Relaxed structures: MoCrO5S

Sheets with different numbers of (001) layers were taken from layered MoCrO5S, stacked as in the bulk. Indices refer to the conventional cell of the ordered crystal (Pm). Each sheet stands free in vacuum, and its atoms and in-plane lattice relaxed.

A sheet of MoCrO5S (Pm), 1 layer, relaxed in PBE+D3(BJ) (doubtful):
8
Lattice="4.2499 0 0 0 6.2064 0 0 0 17.2225" pbc="T T F"
S 1.749 3.103 6.444
O 4.037 1.636 8.247
Cr 0.739 3.103 8.186
O 4.037 4.571 8.247
O 1.883 0 8.925
Mo 3.605 0 9.091
O 1.765 3.103 9.379
O 3.907 0 10.748

A sheet of MoCrO5S (Pm), 2 layers, relaxed in PBE+D3(BJ) (doubtful):
16
Lattice="4.2608 0 0 0 6.2037 0 0 0 22.3827" pbc="T T F"
S 1.671 3.102 6.39
Cr 0.705 3.102 8.156
O 4.023 1.625 8.251
O 4.023 4.579 8.251
O 1.874 0 8.972
Mo 3.595 0 9.114
O 1.77 3.102 9.311
O 3.918 0 10.773
S 3.882 3.102 11.674
O 1.849 1.642 13.392
Cr 2.809 3.102 13.376
O 1.849 4.562 13.392
O 3.95 0 14.066
Mo 1.408 0 14.221
O 3.799 3.102 14.598
O 1.716 0 15.877
